Relaxed structures: TaRe2Mo2P5

Hydrostatic pressure was applied to TaRe2Mo2P5. The atoms and the lattice relaxed at each pressure.

TaRe2Mo2P5 (Amm2), relaxed in PBE (VASP):
{"group": "Amm2", "cell": {"a": 3.175, "b": 3.272, "c": 28.292}, "sites": [["Mo", "2a", 0, 0, 0.2016], ["Mo", "2a", 0, 0, 0.6024], ["P", "2b", 0.5, 0, 0.1346], ["P", "2b", 0.5, 0, 0.332], ["P", "2b", 0.5, 0, 0.5354], ["P", "2b", 0.5, 0, 0.733], ["P", "2b", 0.5, 0, 0.931], ["Re", "2a", 0, 0, 0.3982], ["Re", "2a", 0, 0, 0.7992], ["Ta", "2a", 0, 0, 0.9992]]}

TaRe2Mo2P5 (Amm2), at 2.5 GPa, relaxed in PBE (VASP):
{"group": "Amm2", "cell": {"a": 3.171, "b": 3.255, "c": 28.156}, "sites": [["Mo", "2a", 0, 0, 0.2016], ["Mo", "2a", 0, 0, 0.6024], ["P", "2b", 0.5, 0, 0.1346], ["P", "2b", 0.5, 0, 0.332], ["P", "2b", 0.5, 0, 0.5354], ["P", "2b", 0.5, 0, 0.733], ["P", "2b", 0.5, 0, 0.9311], ["Re", "2a", 0, 0, 0.3982], ["Re", "2a", 0, 0, 0.7992], ["Ta", "2a", 0, 0, 0.9992]]}

TaRe2Mo2P5 (Amm2), at 7.5 GPa, relaxed in PBE (VASP):
{"group": "Amm2", "cell": {"a": 3.164, "b": 3.224, "c": 27.905}, "sites": [["Mo", "2a", 0, 0, 0.2015], ["Mo", "2a", 0, 0, 0.6023], ["P", "2b", 0.5, 0, 0.1345], ["P", "2b", 0.5, 0, 0.3321], ["P", "2b", 0.5, 0, 0.5355], ["P", "2b", 0.5, 0, 0.7329], ["P", "2b", 0.5, 0, 0.9313], ["Re", "2a", 0, 0, 0.3982], ["Re", "2a", 0, 0, 0.7992], ["Ta", "2a", 0, 0, 0.9992]]}
